Relaxed structures: Zr3O

In Zr3O, a fraction x of the Zr atoms was replaced by Hf. Every composition used one cell of 8 atoms with 6 of these sites, and the atoms and the lattice relaxed.

Zr3O (P6322), relaxed in SG4 (VASP):
{"group": "P6_322", "cell": {"a": 5.59, "c": 5.163}, "sites": [["O", "2c", "1/3", "2/3", 0.25], ["Zr", "6g", 0, 0.3395, 0]]}

HfZr2O (C2), relaxed in SG4 (VASP) (doubtful: the result may have an error that comes from the set-up or the analysis):
{"group": "C2", "cell": {"a": 5.55, "b": 9.666, "c": 5.136, "beta": 90.55}, "sites": [["Hf", "4c", 0.17, 0.1701, 0.7505], ["O", "2a", 0, 0.666, 0], ["O", "2b", 0, 0.3307, 0.5], ["Zr", "4c", 0.1642, 0.5009, 0.7477], ["Zr", "4c", 0.1711, 0.8306, 0.7517]]}

Hf2ZrO (C2), relaxed in PBEsol (VASP) (doubtful: the result may have an error that comes from the set-up or the analysis):
{"group": "C2", "cell": {"a": 5.546, "b": 9.569, "c": 5.098, "beta": 90.49}, "sites": [["Hf", "4c", 0.1602, 0.501, 0.2479], ["Hf", "4c", 0.1674, 0.1686, 0.2511], ["O", "2a", 0, 0.3327, 0], ["O", "2b", 0, 0.664, 0.5], ["Zr", "4c", 0.1685, 0.8321, 0.2511]]}

Hf2ZrO (C2), relaxed in SG4 (VASP) (doubtful: the result may have an error that comes from the set-up or the analysis):
{"group": "C2", "cell": {"a": 5.552, "b": 9.581, "c": 5.104, "beta": 90.46}, "sites": [["Hf", "4c", 0.1602, 0.5009, 0.248], ["Hf", "4c", 0.1675, 0.1686, 0.251], ["O", "2a", 0, 0.3328, 0], ["O", "2b", 0, 0.6642, 0.5], ["Zr", "4c", 0.1686, 0.832, 0.2511]]}

Hf5ZrO2 (C2), relaxed in r2SCAN (VASP) (doubtful: the result may have an error that comes from the set-up or the analysis):
{"group": "C2", "cell": {"a": 9.68, "b": 5.553, "c": 5.103, "beta": 90.31}, "sites": [["Hf", "2b", 0, 0.3343, 0.5], ["Hf", "4c", 0.1691, 0.1708, 0.0016], ["Hf", "4c", 0.1697, 0.831, 0.5006], ["O", "4c", 0.1677, 0.4981, 0.7471], ["Zr", "2a", 0, 0.6659, 0]]}

Hf5ZrO2 (C2), relaxed in SG4 (VASP) (doubtful: the result may have an error that comes from the set-up or the analysis):
{"group": "C2", "cell": {"a": 9.599, "b": 5.518, "c": 5.089, "beta": 90.25}, "sites": [["Hf", "2b", 0, 0.3345, 0.5], ["Hf", "4c", 0.1689, 0.1702, 0.0013], ["Hf", "4c", 0.1692, 0.8313, 0.5008], ["O", "4c", 0.1675, 0.4985, 0.7475], ["Zr", "2a", 0, 0.6653, 0]]}

Hf3O (P6322), relaxed in r2SCAN (VASP):
{"group": "P6_322", "cell": {"a": 5.555, "c": 5.083}, "sites": [["Hf", "6g", 0, 0.3369, 0], ["O", "2c", "1/3", "2/3", 0.25]]}

Hf3O (P6322), relaxed in SG4 (VASP):
{"group": "P6_322", "cell": {"a": 5.518, "c": 5.072}, "sites": [["Hf", "6g", 0, 0.3366, 0], ["O", "2c", "1/3", "2/3", 0.25]]}
